Relaxed structures: Mg2TiGeO6

In Mg2TiGeO6, one Ti atom in 4 was replaced by Hf, Ta or Bi. All runs used one cell of 40 atoms, in which the atoms and the lattice relaxed.

Hf substituting for Ti in Mg2TiGeO6 (R3), 1 in 4, relaxed in LDA (VASP):
{"group": "R3", "cell": {"a": 10.009, "c": 13.628}, "sites": [["Ge", "3a", 0, 0, 0.1485], ["Ge", "9b", 0.0044, 0.5031, 0.1491], ["Hf", "3a", 0, 0, 0.8581], ["Mg", "3a", 0, 0, 0.3583], ["Mg", "3a", 0, 0, 0.644], ["Mg", "9b", 0.0007, 0.5013, 0.3587], ["Mg", "9b", 0.1684, 0.8311, 0.9792], ["O", "9b", 0.0068, 0.3543, 0.2436], ["O", "9b", 0.0089, 0.8563, 0.2442], ["O", "9b", 0.0112, 0.8283, 0.577], ["O", "9b", 0.0209, 0.1731, 0.0857], ["O", "9b", 0.0227, 0.6742, 0.0867], ["O", "9b", 0.1538, 0.4795, 0.0862], ["O", "9b", 0.162, 0.6888, 0.5804], ["O", "9b", 0.1639, 0.0168, 0.7524], ["Ti", "9b", 0.0002, 0.4998, 0.8539]]}

Ta substituting for Ti in Mg2TiGeO6 (R3), 1 in 4, relaxed in LDA (VASP):
{"group": "R3", "cell": {"a": 10.024, "c": 13.627}, "sites": [["Ge", "3a", 0, 0, 0.1488], ["Ge", "9b", 0.0096, 0.5048, 0.1487], ["Mg", "3a", 0, 0, 0.356], ["Mg", "3a", 0, 0, 0.639], ["Mg", "9b", 0.0015, 0.5014, 0.3583], ["Mg", "9b", 0.167, 0.3373, 0.9796], ["O", "9b", 0.0066, 0.8547, 0.2449], ["O", "9b", 0.0068, 0.3566, 0.2441], ["O", "9b", 0.0146, 0.8264, 0.5781], ["O", "9b", 0.0196, 0.1737, 0.0865], ["O", "9b", 0.02, 0.6731, 0.0874], ["O", "9b", 0.156, 0.4809, 0.0854], ["O", "9b", 0.1623, 0.018, 0.7538], ["O", "9b", 0.1704, 0.6849, 0.581], ["Ta", "3a", 0, 0, 0.8546], ["Ti", "9b", 0.0035, 0.5015, 0.8527]]}

Bi substituting for Ti in Mg2TiGeO6 (R3), 1 in 4, spin-polarized, relaxed in LDA (VASP):
{"group": "R3", "cell": {"a": 10.086, "c": 13.597}, "sites": [["Bi", "3a", 0, 0, 0.8695], ["Ge", "3a", 0, 0, 0.1469], ["Ge", "9b", 0.0084, 0.5058, 0.149], ["Mg", "3a", 0, 0, 0.358], ["Mg", "3a", 0, 0, 0.6479], ["Mg", "9b", 0.002, 0.5037, 0.3609], ["Mg", "9b", 0.1698, 0.3427, 0.9787], ["O", "9b", 0.0075, 0.3555, 0.2429], ["O", "9b", 0.0076, 0.8305, 0.5768], ["O", "9b", 0.0112, 0.8589, 0.2428], ["O", "9b", 0.0205, 0.1722, 0.0831], ["O", "9b", 0.027, 0.6756, 0.0859], ["O", "9b", 0.1419, 0.6884, 0.5805], ["O", "9b", 0.1545, 0.4804, 0.0854], ["O", "9b", 0.1681, 0.0187, 0.7528], ["Ti", "9b", 0.1669, 0.3341, 0.1871]]}
